PtZnSi (P4/nmm)

PtZnSi was built from PtGaSi (P4/nmm) by replacing Ga by Zn.

How was it computed?
The geometry is from r2SCAN (our DFT code, 500 eV cutoff) under symmetry constraints. Values from PBEsol (our DFT code) follow a separate relaxation.

Computing times, on virtual CPUs of a shared AMD EPYC server
Method | k-points | One run
r2SCAN (our DFT code) | 10×10×7 | 62 s on 1 CPU
PBEsol (our DFT code) | 10×10×7 | 41 s on 1 CPU
MS2 (GPAW) | 10×10×7 | not given
TASK (VASP) | 10×10×7 | not given
HSE06 (our DFT code) | 8×8×6 | 75 s on 4 CPUs
HSE03+SOC (our DFT code) | 8×8×6 | 1.9 min on 16 CPUs
One run is the wall time to compute the 6-atom cell from scratch, at fixed geometry with those k-points, plus any analysis of its bands, orbitals and charges, which differs between methods.

The plasma energy is the unscreened one, from the bands' slopes on the Fermi surface, which was sampled on a fine grid of its own, and not on the k-mesh. It is not the plasmon's energy, which is shifted by transitions between bands. Among metals that have been measured, Drude fits to optical data mostly come within 10% of such values for simple and noble metals. They are up to about 40% lower for transition metals and their compounds, and lower still for strongly correlated ones. The mean over directions is a root mean square. Spin-orbit coupling can matter with Pt: in tests on metals with 5d elements, it lowered the plasma energy by 5% typically and 17% at most. The resistivity is only the part that phonons cause in a perfect, ordered crystal, by the Boltzmann equation with harmonic phonons and no thermal expansion. In tests, half of 74 compounds measured 1.1 to 2 times r2SCAN's value, or 1.2 to 2.1 times PBEsol's, in part from their defects. A quarter measured more, carbides often several times as much, and a few about a third less than was computed. Spin-orbit coupling is left out, and can matter with Pt: in tests with Ta, W, Re, Ir and Pt, leaving it out put the resistivity 4 to 36% low. The mean over directions is the inverse of the mean conductivity, and is near a polycrystal's value.

What does the calculation predict?
Property | r2SCAN | PBEsol
Formation energy (eV/atom) | −0.490 | −0.474
Volume per atom (Å³) | 16.47 | 16.31
Resistivity from phonons at 300 K (mean over directions), in μΩ cm | 18.4 | 17.7
Drude plasma energy (mean over directions), in eV | 7.32 | 7.22

It has no band gap in r2SCAN. It has none in HSE06 or HSE03+SOC either.

What is known of its stability?
At 0 K, r2SCAN finds no imaginary vibration in a supercell of 108 atoms, though the machine-learned potential SevenNet-0 finds almost no stiffness against one strain.

Where are the atoms?
The crystal is tetragonal (P4/nmm). Its primitive cell in POSCAR format:
PtZnSi
1.0
4.1508 0 0
0 4.1508 0
0 0 5.7351
Si Zn Pt
2 2 2
Direct
0 0 0.5
0.5 0.5 0.5
0 0 0
0.5 0.5 0
0.5 0 0.2876
0 0.5 0.7124